Computed properties of Pd4InSn2Sb (I4/mmm)

Pd4InSn2Sb was modelled from Au4InSn2Sb (I4/mmm) by replacing Au by Pd.

How was it computed?
The geometry is from r2SCAN (our DFT code, 500 eV cutoff) under symmetry constraints. Values from the hybrid HSE06 (our DFT code) and PBEsol (our DFT code) follow a separate relaxation.

Computing times, on virtual CPUs of a shared AMD EPYC server
Method | k-points | One run
r2SCAN (our DFT code) | 9×9×9 | 97 s on 1 CPU
PBEsol (our DFT code) | 9×9×9 | 49 s on 1 CPU
r2SCAN+rVV10 (our DFT code) | 9×9×9 | 50 s on 1 CPU
HSE06 (our DFT code) | 7×7×7 | 55 s on 8 CPUs
One run is the wall time to compute the 8-atom cell from scratch, at fixed geometry with those k-points, plus any analysis of its bands, orbitals and charges, which differs between methods.

A machine-learned potential finds that this structure, once disturbed, distorts and gains at least 174 meV per atom. HSE06 tends to make a metal's bands too wide and its moments too large, so a GGA is often nearer to measurement. The density of states is a broadened average over interpolated bands, and can be 20% or more from the value at the Fermi level itself.

Where are the atoms?
The crystal is tetragonal (I4/mmm). Its primitive cell in POSCAR format:
Pd4InSn2Sb
1.0
-2.741 2.741 5.4991
2.741 -2.741 5.4991
2.741 2.741 -5.4991
In Sn Sb Pd
1 2 1 4
Direct
0 0 0
0.75 0.25 0.5
0.25 0.75 0.5
0.5 0.5 0
0.5 0 0.5
0 0.5 0.5
0.2467 0.2467 0
0.7533 0.7533 0

What is known of its stability?
At 0 K, PBEsol finds it unstable, with imaginary vibration at the zone centre (down to 108i cm⁻¹).

What does the calculation predict?
Property | Method and value
Formation energy (eV/atom) | r2SCAN gives −0.243, HSE06 gives −0.361, PBEsol gives −0.251
Volume per atom (Å³) | r2SCAN gives 20.66, HSE06 gives 20.62, PBEsol gives 20.17
Density of states at E_F (states/eV per atom) | r2SCAN gives 0.55, HSE06 gives 0.47, PBEsol gives 0.56
Highest phonon at Γ (cm⁻¹) | PBEsol gives 168

It has no band gap in r2SCAN. It has none in HSE06 either. With 12×12×12 k-points in place of 9×9×9, r2SCAN gives a density of states at E_F of 0.47 states/eV per atom. VdW-DF2 in the program VASP disagrees on the volume per atom, giving 23.91 Å³.